Relaxed structures: NbMoSeTe3

In NbMoSeTe3, every Nb atom was replaced by Ti, Sn or Hf. Each began in the structure of NbMoSeTe3, and the atoms and the lattice relaxed within its symmetry.

TiMoSeTe3 (P-6m2), relaxed in rev-vdW-DF2 (VASP):
{"group": "P-6m2", "cell": {"a": 3.563, "c": 26.912}, "sites": [["Mo", "2g", 0, 0, 0.2414], ["Se", "2g", 0, 0, 0.0589], ["Te", "2g", 0, 0, 0.4318], ["Te", "2i", "2/3", "1/3", 0.1744], ["Te", "2i", "2/3", "1/3", 0.3083], ["Ti", "1e", "2/3", "1/3", 0], ["Ti", "1f", "2/3", "1/3", 0.5]]}

SnMoSeTe3 (P-6m2), unstable to distortion according to a learned potential, relaxed in rev-vdW-DF2 (VASP):
{"group": "P-6m2", "cell": {"a": 3.645, "c": 27.859}, "sites": [["Mo", "2g", 0, 0, 0.2332], ["Se", "2g", 0, 0, 0.0632], ["Sn", "1e", "2/3", "1/3", 0], ["Sn", "1f", "2/3", "1/3", 0.5], ["Te", "2g", 0, 0, 0.4179], ["Te", "2i", "2/3", "1/3", 0.1695], ["Te", "2i", "2/3", "1/3", 0.2968]]}

HfMoSeTe3 (P-6m2), relaxed in rev-vdW-DF2 (VASP):
{"group": "P-6m2", "cell": {"a": 3.633, "c": 27.382}, "sites": [["Hf", "1e", "2/3", "1/3", 0], ["Hf", "1f", "2/3", "1/3", 0.5], ["Mo", "2g", 0, 0, 0.2425], ["Se", "2g", 0, 0, 0.0614], ["Te", "2g", 0, 0, 0.4291], ["Te", "2i", "2/3", "1/3", 0.1776], ["Te", "2i", "2/3", "1/3", 0.3074]]}

TiMoSeTe3 (P-6m2), held on the lattice of NbMoSeTe3, relaxed in r2SCAN+rVV10 (VASP):
{"group": "P-6m2", "cell": {"a": 3.56, "c": 27.482}, "sites": [["Mo", "2g", 0, 0, 0.2411], ["Se", "2g", 0, 0, 0.0575], ["Te", "2g", 0, 0, 0.4336], ["Te", "2i", "2/3", "1/3", 0.176], ["Te", "2i", "2/3", "1/3", 0.3063], ["Ti", "1e", "2/3", "1/3", 0], ["Ti", "1f", "2/3", "1/3", 0.5]]}

TiMoSeTe3 (P-6m2), held on the lattice of NbMoSeTe3, relaxed in rev-vdW-DF2 (VASP):
{"group": "P-6m2", "cell": {"a": 3.546, "c": 27.089}, "sites": [["Mo", "2g", 0, 0, 0.2407], ["Se", "2g", 0, 0, 0.0587], ["Te", "2g", 0, 0, 0.4318], ["Te", "2i", "2/3", "1/3", 0.174], ["Te", "2i", "2/3", "1/3", 0.3076], ["Ti", "1e", "2/3", "1/3", 0], ["Ti", "1f", "2/3", "1/3", 0.5]]}
